Relaxed structures: Sc3PdGa2

Films of Sc3PdGa2 with (101) faces were cut to different thicknesses. Each has the bulk's composition, and bare surfaces. Indices refer to the conventional cell of the ordered crystal (P4/mmm). On the cubic axes of the simpler crystal in which Ga and Pd aren't told apart, (101) is of the type {310}. The in-plane lattice was held at the bulk's, and all atoms relaxed.

Sc3PdGa2 (P4/mmm), relaxed in r2SCAN+SOC:
{"group": "P4/mmm", "cell": {"a": 3.346, "c": 9.862}, "sites": [["Ga", "2h", 0.5, 0.5, 0.1693], ["Pd", "1d", 0.5, 0.5, 0.5], ["Sc", "1a", 0, 0, 0], ["Sc", "2g", 0, 0, 0.3377]]}

The (101) surface of Sc3PdGa2 (P4/mmm), 6.3 Å film, relaxed in r2SCAN:
12
Lattice="10.4116 0 0 0 3.3464 0 0 0 18.2593" pbc="T T F"
Ga 0.502 1.673 6.431
Sc 5.959 0 6.859
Sc 9.052 0 7.509
Sc 2.241 0 7.967
Pd 4.455 1.673 8.048
Ga 7.033 1.673 8.934
Ga 0.15 1.673 9.325
Pd 2.728 1.673 10.211
Sc 4.942 0 10.293
Sc 8.542 0 10.75
Sc 1.224 0 11.401
Ga 6.681 1.673 11.828

The (101) surface of Sc3PdGa2 (P4/mmm), 6.3 Å film, relaxed in PBEsol:
12
Lattice="10.3085 0 0 0 3.3182 0 0 0 18.2593" pbc="T T F"
Ga 0.523 1.659 6.427
Sc 5.923 0 6.848
Sc 8.978 0 7.522
Sc 2.207 0 8.021
Pd 4.406 1.659 8.039
Ga 6.977 1.659 8.91
Ga 0.135 1.659 9.349
Sc 4.905 0 10.239
Pd 2.706 1.659 10.221
Sc 8.442 0 10.737
Sc 1.189 0 11.412
Ga 6.589 1.659 11.832

The (101) surface of Sc3PdGa2 (P4/mmm), 9.4 Å film, relaxed in r2SCAN:
18
Lattice="10.4116 0 0 0 3.3464 0 0 0 21.3995" pbc="T T F"
Ga 0.789 1.673 6.538
Sc 5.761 0 6.691
Sc 9.115 0 7.138
Pd 4.309 1.673 8.037
Sc 2.16 0 8.428
Ga 7.192 1.673 8.495
Ga 10.214 1.673 9.24
Sc 5.216 0 9.985
Sc 8.259 0 10.7
Pd 3.053 1.673 10.7
Sc 0.891 0 11.414
Ga 6.304 1.673 12.16
Ga 9.327 1.673 12.904
Sc 3.947 0 12.971
Pd 1.798 1.673 13.363
Sc 7.403 0 14.262
Sc 0.346 0 14.708
Ga 5.317 1.673 14.862

The (101) surface of Sc3PdGa2 (P4/mmm), 9.4 Å film, relaxed in PBEsol:
18
Lattice="10.3085 0 0 0 3.3182 0 0 0 21.3995" pbc="T T F"
Ga 0.832 1.659 6.56
Sc 5.73 0 6.701
Sc 9.044 0 7.173
Pd 4.261 1.659 8.032
Sc 2.138 0 8.482
Ga 7.134 1.659 8.513
Ga 10.114 1.659 9.267
Sc 5.174 0 9.971
Sc 8.177 0 10.7
Pd 3.023 1.659 10.7
Sc 0.872 0 11.429
Ga 6.24 1.659 12.132
Sc 3.908 0 12.917
Ga 9.221 1.659 12.887
Pd 1.785 1.659 13.367
Sc 7.311 0 14.227
Sc 0.317 0 14.698
Ga 5.214 1.659 14.839

The (101) surface of Sc3PdGa2 (P4/mmm), 12.6 Å film, relaxed in r2SCAN:
24
Lattice="10.4116 0 0 0 3.3464 0 0 0 24.5397" pbc="T T F"
Sc 5.691 0 6.563
Ga 0.938 1.673 6.595
Sc 9.24 0 7.246
Pd 4.235 1.673 7.921
Ga 7.125 1.673 8.294
Sc 2.166 0 8.571
Ga 0 1.673 9.393
Sc 5.183 0 9.851
Sc 8.278 0 10.464
Pd 2.979 1.673 10.77
Sc 0.938 0 11.686
Ga 6.38 1.673 11.878
Ga 9.063 1.673 12.662
Sc 4.092 0 12.854
Pd 2.051 1.673 13.77
Sc 7.164 0 14.075
Sc 10.259 0 14.689
Ga 5.031 1.673 15.147
Sc 2.864 0 15.969
Ga 8.318 1.673 16.245
Pd 0.795 1.673 16.619
Sc 6.202 0 17.294
Ga 4.092 1.673 17.945
Sc 9.751 0 17.977

The (101) surface of Sc3PdGa2 (P4/mmm), 12.6 Å film, relaxed in PBEsol:
24
Lattice="10.3085 0 0 0 3.3182 0 0 0 24.5397" pbc="T T F"
Sc 5.688 0 6.59
Ga 1.017 1.659 6.628
Sc 9.19 0 7.302
Pd 4.179 1.659 7.901
Ga 7.085 1.659 8.342
Sc 2.139 0 8.639
Ga 10.294 1.659 9.442
Sc 5.131 0 9.839
Sc 8.19 0 10.503
Pd 2.965 1.659 10.78
Sc 0.928 0 11.702
Ga 6.288 1.659 11.867
Ga 9.001 1.659 12.673
Sc 4.053 0 12.838
Pd 2.015 1.659 13.76
Sc 7.1 0 14.037
Sc 10.159 0 14.701
Ga 4.996 1.659 15.098
Sc 2.842 0 15.901
Ga 8.205 1.659 16.197
Pd 0.802 1.659 16.639
Sc 6.1 0 17.238
Sc 9.601 0 17.949
Ga 3.964 1.659 17.912

The (101) surface of Sc3PdGa2 (P4/mmm), 12.6 Å film, relaxed in r2SCAN+SOC:
24
Lattice="10.4138 0 0 0 3.3458 0 0 0 24.5397" pbc="T T F"
Sc 5.715 0 6.567
Ga 0.902 1.673 6.602
Sc 9.218 0 7.25
Pd 4.245 1.673 7.919
Ga 7.121 1.673 8.316
Sc 2.165 0 8.554
Ga 10.411 1.673 9.387
Sc 5.176 0 9.854
Sc 8.281 0 10.47
Pd 2.977 1.673 10.764
Sc 0.938 0 11.68
Ga 6.377 1.673 11.877
Ga 9.069 1.673 12.662
Sc 4.093 0 12.86
Pd 2.055 1.673 13.775
Sc 7.165 0 14.07
Sc 10.269 0 14.686
Ga 5.035 1.673 15.153
Sc 2.867 0 15.986
Ga 8.325 1.673 16.224
Pd 0.787 1.673 16.621
Sc 6.227 0 17.289
Ga 4.129 1.673 17.937
Sc 9.73 0 17.973
